In4ClSe2S (Cm)

In4ClSe2S was modelled from In4TeSe2S (Cm; itself made from InTe by substitution) by replacing Te by Cl.

PBE: plane-wave DFT (GPAW), gave the structure
MACE-MPA-0: machine-learned potential, relaxed for itself

Computing times, on virtual CPUs of a shared server
Method | k-points | One run
PBE (GPAW) | 7×7×6 | 2.9 min on 8 CPUs
MACE-MPA-0 | n/a | under 1 s on 1 CPU
One run is the wall time to compute the 8-atom cell from scratch, at fixed geometry with those k-points, plus any analysis of its bands, orbitals and charges, which differs between methods.

A machine-learned potential finds that this structure, once disturbed, distorts and gains at least 77 meV per atom. The density of states is a broadened average over interpolated bands, and can be 20% or more from the value at the Fermi level itself. The formation energy's elemental references include the S8 molecule.

Property | PBE | MACE-MPA-0
Formation energy (eV/atom) | −0.413 | −0.474
Volume per atom (Å³) | 29.14 | 29.92
Density of states at E_F (states/eV per atom) | 0.50 | n/a

It has no band gap in PBE.

At 0 K, MACE-MPA-0 finds it unstable, with imaginary vibration at the zone centre (down to 60i cm⁻¹).

The crystal is monoclinic, Cm (No. 8), with a = 11.426 Å, b = 6.873 Å, c = 8.235 Å, β = 133.9°. Its sites are S 2a (0.8369, 0, 0.172); Se 2a (0.1687, 0, 0.846), 2a (0.6775, 0, 0.497); In 4b (0.4873, 0.250, 0.000), 4b (0.0061, 0.240, 0.495); Cl 2a (0.3300, 0, 0.496).